MgCd2Zn2O5 (C2/m)

This crystal was derived from MgCd2Zn2Te5 (C2/m; itself made from ZnTe by substitution) by replacing Te by O.

How was it computed?
The geometry is from PBE (VASP, 520 eV cutoff) under symmetry constraints. Values from the machine-learned potential MACE-MPA-0 follow a separate relaxation.

Computing times, on virtual CPUs of a shared server
Method | k-points | One run
PBE (VASP) | 7×7×5 | 4 min on 2 CPUs
MACE-MPA-0 | n/a | under 1 s on 1 CPU
One run is the wall time to compute the 10-atom cell from scratch, at fixed geometry with those k-points, plus any analysis of its bands, orbitals and charges, which differs between methods.

A machine-learned potential finds that this structure, once disturbed, distorts and gains at least 7 meV per atom.

What does the calculation predict?
Property | Method and value
Band gap (eV) | PBE gives 0.28
Formation energy (eV/atom) | PBE gives −1.408, MACE-MPA-0 gives −1.544
Volume per atom (Å³) | PBE gives 11.56, MACE-MPA-0 gives 11.51
Bulk modulus (GPa) | MACE-MPA-0 gives 142

What is known of its stability?
At 0 K, MACE-MPA-0 finds no imaginary vibration in a supercell of 80 atoms.

Where are the atoms?
data_MgCd2Zn2O5
_symmetry_space_group_name_H-M 'C2/m'
_symmetry_Int_Tables_number 12
_cell_length_a 10.001
_cell_length_b 4.552
_cell_length_c 7.114
_cell_angle_alpha 90
_cell_angle_beta 134.44
_cell_angle_gamma 90
loop_
_atom_site_label
_atom_site_fract_x
_atom_site_fract_y
_atom_site_fract_z
Mg1 0 0 0
Zn1 0.7953 0 0.1925
Cd1 0.5969 0 0.4021
O1 0.0832 0 0.3912
O2 0.271 0 0.1661
O3 0 0.5 0

Mg has 6 O at 2.06 to 2.28 Å; Zn has 6 O at 2.14 to 2.28 Å; Cd has 6 O at 2.28 to 2.41 Å.